Monoclinic AuCu3Sn4 from first principles

The starting structure is that of SnCu (P6_3/mmc), with 1/4 of the Cu replaced by Au in one ordered arrangement.

Method
PBE: plane-wave DFT, gave the structure
MACE-MPA-0: machine-learned potential, relaxed for itself

Computing times, on virtual CPUs of a shared Intel Xeon (Granite Rapids) server
Method | k-points | One run
PBE | 10×10×10 | 2.7 min on 4 CPUs
r2SCAN | 10×10×10 | 2.1 min on 4 CPUs
MACE-MPA-0 | n/a | under 1 s on 1 CPU
One run is the wall time to compute the 8-atom cell from scratch, at fixed geometry with those k-points, plus any analysis of its bands, orbitals and charges, which differs between methods.

The density of states is a broadened average over interpolated bands, and can be 20% or more from the value at the Fermi level itself.

Structure
The crystal is monoclinic, C2/m (No. 12), with a = 12.744 Å, b = 4.268 Å, c = 7.361 Å, β = 125.1°. Its sites are Cu 2a (0, 0, 0), 4i (0.2440, 0, 0.237); Sn 4i (0.3736, 0, 0.031), 4i (0.1335, 0, 0.460); Au 2d (0, 1/2, 1/2).

Properties
Property | Method and value
Formation energy (eV/atom) | PBE gives −0.067, MACE-MPA-0 gives −0.063
Volume per atom (Å³) | PBE gives 20.46, MACE-MPA-0 gives 20.52
Bulk modulus (GPa) | MACE-MPA-0 gives 71
Density of states at E_F (states/eV per atom) | PBE gives 0.34

It has no band gap in PBE.

Stability
At 0 K, MACE-MPA-0 finds no imaginary vibration in a supercell of 64 atoms.